Relaxed structures: Sn3N4

In Sn3N4, one N atom in 16 (site 2 of 2) was replaced by C or O. All runs used one cell of 28 atoms, in which the atoms and the lattice relaxed.

C substituting for N (site 2 of 2) in Sn3N4 (P63/m), 1 in 16, spin-polarized, relaxed in PBEsol (VASP):
{"group": "P-6", "cell": {"a": 8.898, "c": 6.855}, "sites": [["C", "1f", "2/3", "1/3", 0.5], ["N", "1e", "2/3", "1/3", 0], ["N", "2h", "1/3", "2/3", 0.2513], ["N", "3j", 0.0128, 0.3335, 0], ["N", "3k", 0.0204, 0.3186, 0.5], ["N", "6l", 0.3276, 0.3144, 0.2482], ["Sn", "3j", 0.4073, 0.2503, 0], ["Sn", "3k", 0.399, 0.2446, 0.5], ["Sn", "6l", 0.1579, 0.4085, 0.249]]}

O substituting for N (site 2 of 2) in Sn3N4 (P63/m), 1 in 16, relaxed in PBEsol (VASP):
{"group": "P-6", "cell": {"a": 8.839, "c": 6.917}, "sites": [["N", "1b", 0, 0, 0.5], ["N", "2i", "2/3", "1/3", 0.2501], ["N", "3j", 0.0084, 0.6559, 0], ["N", "3k", 0.0172, 0.652, 0.5], ["N", "6l", 0.0025, 0.3252, 0.2504], ["O", "1a", 0, 0, 0], ["Sn", "3j", 0.0818, 0.2666, 0], ["Sn", "3k", 0.0815, 0.2597, 0.5], ["Sn", "6l", 0.4874, 0.4118, 0.2505]]}
